Relaxed structures: YbPtSb

In YbPtSb, a fraction x of the Pt atoms was replaced by Ag. Every composition used one cell of 12 atoms with 4 of these sites, and the atoms and the lattice relaxed.

YbPtSb (F-43m), relaxed in rMS-RPBEl (VASP):
{"group": "F-43m", "cell": {"a": 6.55}, "sites": [["Pt", "4c", 0.25, 0.25, 0.25], ["Sb", "4b", 0, 0, 0.5], ["Yb", "4a", 0, 0, 0]]}

Yb4AgPt3Sb4 (P-43m), relaxed in PBEsol (our DFT code):
{"group": "P-43m", "cell": {"a": 6.556}, "sites": [["Ag", "1b", 0.5, 0.5, 0.5], ["Pt", "3d", 0, 0, 0.5], ["Sb", "4e", 0.2458, 0.2458, 0.7542], ["Yb", "4e", 0.2478, 0.2478, 0.2478]]}

Yb2AgPtSb2 (P-4m2), relaxed in r2SCAN (our DFT code):
{"group": "P-4m2", "cell": {"a": 4.689, "c": 6.705}, "sites": [["Ag", "1a", 0, 0, 0], ["Pt", "1c", 0.5, 0.5, 0.5], ["Sb", "2g", 0, 0.5, 0.7418], ["Yb", "2g", 0, 0.5, 0.2575]]}

Yb2AgPtSb2 (P-4m2), relaxed in PBEsol (our DFT code):
{"group": "P-4m2", "cell": {"a": 4.647, "c": 6.64}, "sites": [["Ag", "1a", 0, 0, 0], ["Pt", "1c", 0.5, 0.5, 0.5], ["Sb", "2g", 0, 0.5, 0.7423], ["Yb", "2g", 0, 0.5, 0.2566]]}

Yb2AgPtSb2 (P-4m2), relaxed in rMS-RPBEl (VASP):
{"group": "P-4m2", "cell": {"a": 4.675, "c": 6.692}, "sites": [["Ag", "1a", 0, 0, 0], ["Pt", "1c", 0.5, 0.5, 0.5], ["Sb", "2g", 0, 0.5, 0.736], ["Yb", "2g", 0, 0.5, 0.2528]]}

Yb2AgPtSb2 (P-4m2), relaxed in HSE06 (our DFT code):
{"group": "P-4m2", "cell": {"a": 4.723, "c": 6.796}, "sites": [["Ag", "1a", 0, 0, 0], ["Pt", "1c", 0.5, 0.5, 0.5], ["Sb", "2g", 0, 0.5, 0.7368], ["Yb", "2g", 0, 0.5, 0.2553]]}

Yb4Ag3PtSb4 (P-43m), relaxed in PBEsol (our DFT code):
{"group": "P-43m", "cell": {"a": 6.636}, "sites": [["Ag", "3c", 0, 0.5, 0.5], ["Pt", "1a", 0, 0, 0], ["Sb", "4e", 0.2466, 0.2466, 0.2466], ["Yb", "4e", 0.2458, 0.2458, 0.7542]]}

YbAgSb (F-43m), relaxed in r2SCAN (our DFT code):
{"group": "F-43m", "cell": {"a": 6.751}, "sites": [["Ag", "4c", 0.25, 0.25, 0.25], ["Sb", "4b", 0, 0, 0.5], ["Yb", "4a", 0, 0, 0]]}

YbAgSb (F-43m), relaxed in PBEsol (our DFT code):
{"group": "F-43m", "cell": {"a": 6.673}, "sites": [["Ag", "4c", 0.25, 0.25, 0.25], ["Sb", "4b", 0, 0, 0.5], ["Yb", "4a", 0, 0, 0]]}

YbAgSb (F-43m), relaxed in rMS-RPBEl (VASP):
{"group": "F-43m", "cell": {"a": 6.723}, "sites": [["Ag", "4c", 0.25, 0.25, 0.25], ["Sb", "4b", 0, 0, 0.5], ["Yb", "4a", 0, 0, 0]]}

YbAgSb (F-43m), relaxed in HSE06 (our DFT code):
{"group": "F-43m", "cell": {"a": 6.832}, "sites": [["Ag", "4c", 0.25, 0.25, 0.25], ["Sb", "4b", 0, 0, 0.5], ["Yb", "4a", 0, 0, 0]]}
